Relaxed structures: Sb

A uniaxial stress strained pure Sb along [0001]. Positive strain is tensile. The atoms and the rest of the lattice relaxed, so that the only stress is the imposed one.

Sb (R-3m), -2.4% uniaxial strain along [0001], relaxed in PBE (GPAW) (doubtful):
{"group": "R-3m", "cell": {"a": 4.389, "c": 11.177}, "sites": [["Sb", "6c", 0, 0, 0.2658]]}

Sb (R-3m), -1.2% uniaxial strain along [0001], relaxed in PBE (GPAW) (doubtful):
{"group": "R-3m", "cell": {"a": 4.378, "c": 11.314}, "sites": [["Sb", "6c", 0, 0, 0.2664]]}

Sb (R-3m), +1.2% uniaxial strain along [0001], relaxed in PBE (GPAW) (doubtful):
{"group": "R-3m", "cell": {"a": 4.358, "c": 11.589}, "sites": [["Sb", "6c", 0, 0, 0.2675]]}

Sb (R-3m), +2.4% uniaxial strain along [0001], relaxed in PBE (GPAW) (doubtful):
{"group": "R-3m", "cell": {"a": 4.349, "c": 11.726}, "sites": [["Sb", "6c", 0, 0, 0.268]]}

Sb (R-3m), +2.4% uniaxial strain along [0001], other dimensions held, relaxed in PBE (GPAW) (doubtful):
{"group": "R-3m", "cell": {"a": 4.368, "c": 11.726}, "sites": [["Sb", "6c", 0, 0, 0.2684]]}
